Crystal record: K3CuMnO4 (Cmcm)

The starting structure is that of K3Cu2O4 (Cmcm), with the Cu on one of its sites replaced by Mn.

Method
VASP relaxed the atoms and the lattice in PBE+U, with PBE PAW potentials (O, K_sv, Mn_pv, Cu), a 520 eV cutoff, Gaussian smearing of 0.05 eV, U = 3.9 eV on Mn d and 5×5×2 k-points along the computed cell's own vectors. r2SCAN was run once at that geometry, with no U, from the same starting spins. The spins are collinear and spin–orbit coupling is left out, so no moment has an orbital part. An atom's moment is the part within a sphere round it, so the atoms' moments needn't add up to the cell's. In a test, such moments on V to Ni lay typically 0.2 to 0.4 μB from measured ordered moments. In a test, a search of spin orders like the one below ended with antiparallel spins for three in four known antiferromagnets, and with parallel ones for seven in eight ferromagnets.

Computing times, on virtual CPUs of a shared Intel Xeon server
Method | k-points | Work | Runs | Total CPU time
PBE+U (VASP) | 5×5×2 | 1 cell of 18 atoms, relaxed | 6 | 2.2 h
r2SCAN (VASP) | 5×5×2 | 1 cell of 18 atoms, fixed geometry | 1 | 48 min
A total includes any relaxation, mostly from another method's geometry, and further runs for band edges, spin states, other properties or references, whose cells and meshes can differ.

The PBE+U formation energy is against the pure elements, each relaxed by the same method but with no U on Mn. It includes the fitted corrections of Wang et al. (2021) that the Materials Project uses: −0.687 eV for each O and −1.668 eV for each Mn. In a test on known compounds, such values lay typically 0.05 eV per atom from measured enthalpies, and over 0.18 in one case of ten. It doesn't show whether the crystal is stable against other compounds.

Results
Net spin moment of the 18-atom cell: PBE+U gives 8.00 μB, r2SCAN gives 8.00 μB
Formation energy: PBE+U gives −1.596 eV/atom
Volume: PBE+U gives 17.93 Å³ per atom

In PBE+U the state given has antiparallel spins that don't cancel, and a gap at the computed k-points. Its spins started with sizes of 5 μB on Mn and 1 μB on Cu. The crystal was first relaxed from a start with parallel spins, and two other patterns of signs were then tried at that geometry. The lower lay 11 meV per atom of Cu or Mn below the first state, so it was relaxed in its turn and is the one given. The first had parallel spins, with a net moment of 10.00 μB for this cell. An order that wasn't tried may lie lower. The relaxation kept the symmetry of the atoms and their starting spins. Any distortions of under 0.02 Å were then averaged out.

Structure
The crystal is orthorhombic (Cmcm). Its 18-atom cell in JSON:
{"lattice_angstrom": [[3.1394, -4.6482, 0.0], [3.1394, 4.6482, 0.0], [0.0, 0.0, 11.0598]], "species": ["O", "O", "O", "O", "O", "O", "O", "O", "K", "K", "K", "K", "K", "K", "Mn", "Mn", "Cu", "Cu"], "fractional": [[0.2755, 0.1383, 0.1132], [0.1383, 0.2755, 0.8868], [0.2755, 0.1383, 0.3868], [0.1383, 0.2755, 0.6132], [0.7245, 0.8617, 0.8868], [0.8617, 0.7245, 0.1132], [0.7245, 0.8617, 0.6132], [0.8617, 0.7245, 0.3868], [0.647, 0.353, 0.9272], [0.353, 0.647, 0.0728], [0.647, 0.353, 0.5728], [0.353, 0.647, 0.4272], [0.3108, 0.6892, 0.75], [0.6892, 0.3108, 0.25], [0.0, 0.0, 0.0], [0.0, 0.0, 0.5], [0.9321, 0.0679, 0.75], [0.0679, 0.9321, 0.25]]}

Spin moments in μB, in the same order of atoms:
PBE+U: −0.11 0.09 −0.11 0.09 0.09 −0.11 0.09 −0.11 0.00 0.00 0.00 0.00 0.00 0.00 3.78 3.78 0.50 −0.46
r2SCAN: −0.08 0.12 −0.08 0.12 0.12 −0.08 0.12 −0.08 0.00 0.00 0.00 0.00 0.00 0.00 3.61 3.61 0.57 −0.53